Relaxed structures: YScInN3

Films of YScInN3 with (010) faces were cut to different thicknesses. Each has the bulk's composition, and bare surfaces. Indices refer to the conventional cell of the ordered crystal (Imm2). The in-plane lattice was held at the bulk's, and all atoms relaxed.

YScInN3 (Imm2), relaxed in PBE (GPAW):
{"group": "Imm2", "cell": {"a": 3.337, "b": 4.734, "c": 9.914}, "sites": [["In", "2a", 0, 0, 0.9971], ["N", "2b", 0, 0.5, 0.3342], ["N", "2b", 0, 0.5, 0.6791], ["N", "2b", 0, 0.5, 0.9914], ["Sc", "2a", 0, 0, 0.3332], ["Y", "2a", 0, 0, 0.6649]]}

The (010) surface of YScInN3 (Imm2), 4.7 Å film, relaxed in PBE (GPAW):
12
Lattice="9.9139 0 0 0 3.3374 0 0 0 15.3729" pbc="T T F"
N 0.092 0 6.384
Y 8.289 1.669 6.406
N 6.568 0 6.595
Sc 1.671 1.669 6.625
N 3.242 0 6.676
In 4.922 1.669 6.675
Sc 6.628 0 8.748
In 9.879 0 8.698
N 8.199 1.669 8.697
N 1.611 1.669 8.778
Y 3.332 0 8.967
N 5.049 1.669 8.989

The (010) surface of YScInN3 (Imm2), 7.1 Å film, relaxed in PBE (GPAW):
18
Lattice="9.9139 0 0 0 3.3374 0 0 0 17.7458" pbc="T T F"
N 3.203 0 6.515
In 4.941 1.669 6.535
N 0.078 0 6.558
N 6.576 0 6.56
Sc 1.674 1.669 6.645
Y 8.262 1.669 6.551
In 0.023 0 8.873
Y 3.393 0 8.873
Sc 6.577 0 8.873
N 1.711 1.669 8.873
N 5.053 1.669 8.873
N 8.128 1.669 8.873
Sc 1.674 1.669 11.1
N 0.078 0 11.188
N 3.203 0 11.231
N 6.576 0 11.186
In 4.941 1.669 11.211
Y 8.262 1.669 11.195

The (010) surface of YScInN3 (Imm2), 9.5 Å film, relaxed in PBE (GPAW):
24
Lattice="9.9139 0 0 0 3.3374 0 0 0 20.1187" pbc="T T F"
N 0.078 0 6.499
Y 8.265 1.669 6.501
N 3.226 0 6.569
N 6.553 0 6.593
Sc 1.692 1.669 6.644
In 4.917 1.669 6.586
In 0.037 0 8.801
Sc 6.587 0 8.837
N 1.688 1.669 8.839
N 8.131 1.669 8.791
Y 3.349 0 8.958
N 5.047 1.669 8.966
N 0.09 0 11.153
Y 8.305 1.669 11.161
N 3.174 0 11.328
N 6.645 0 11.28
Sc 1.63 1.669 11.282
In 4.994 1.669 11.318
Sc 6.649 0 13.475
In 9.874 0 13.533
N 1.596 1.669 13.526
N 8.183 1.669 13.55
Y 3.308 0 13.617
N 5.035 1.669 13.62
